Tetragonal Cs2GeBrCl4I from first principles

This crystal was modelled from Cs2GeCl5I (I4mm) by replacing 20% of the Cl by Br in an ordered pattern.

Structure relaxed by r2SCAN in the program VASP. Relaxed separately: the hybrid HSE06 (VASP), PBEsol (GPAW) and the machine-learned potential PET-OMat-S.

Computing times, on virtual CPUs of a shared AMD EPYC server
Method | k-points | One run
r2SCAN (VASP) | 5×5×5 | not given
PBEsol (GPAW) | 5×5×5 | 1.8 min on 2 CPUs
HSE06 (VASP) | 2×2×2 | not given
PET-OMat-S | n/a | under 1 s on 1 CPU
One run is the wall time to compute the 9-atom cell from scratch, at fixed geometry with those k-points, plus any analysis of its bands, orbitals and charges, which differs between methods. Semilocal runs correct the energies, forces and stresses of HSE06 (VASP) for a coarse k-mesh, and a single run's time leaves them out.

Spin-orbit coupling is left out of the properties listed below, though the crystal holds I. The formation energy's elemental references include the Br2 molecule and the I2 molecule. The HSE06 k-mesh is coarse, which can put its gap about 0.05 eV off.

Property | r2SCAN | HSE06 | PBEsol | PET-OMat-S
Band gap (eV) | 1.37 | 2.36 | 0.88 | n/a
Formation energy (eV/atom) | −1.503 | −1.360 | −1.389 | −1.429
Volume per atom (Å³) | 33.65 | 35.28 | 31.92 | 36.25
Bulk modulus (GPa) | 12 | n/a | 12 | 8
Harmonic-mean electron mass (m_e) | 0.513 | 0.567 | 0.425 | n/a
Harmonic-mean hole mass (m_e) | 1.19 | 1.30 | 1.00 | n/a

In r2SCAN the gap is direct; the valence edge is mainly I p and Cl p; the conduction edge is mainly Ge s and Cl p.

At 0 K, PBEsol finds no imaginary vibration at the zone centre.

data_Cs2GeBrCl4I
_symmetry_space_group_name_H-M 'I4mm'
_symmetry_Int_Tables_number 107
_cell_length_a 7.768
_cell_length_b 7.768
_cell_length_c 10.038
_cell_angle_alpha 90
_cell_angle_beta 90
_cell_angle_gamma 90
loop_
_atom_site_label
_atom_site_fract_x
_atom_site_fract_y
_atom_site_fract_z
Br1 0 0 0.9958
Cl1 0.2878 0.2878 0.2487
Ge1 0 0 0.7487
I1 0 0 0.4774
Cs1 0 0.5 0.4994

Ge has 1 Br at 2.48, 4 Cl at 2.33 and 1 I at 2.72 Å.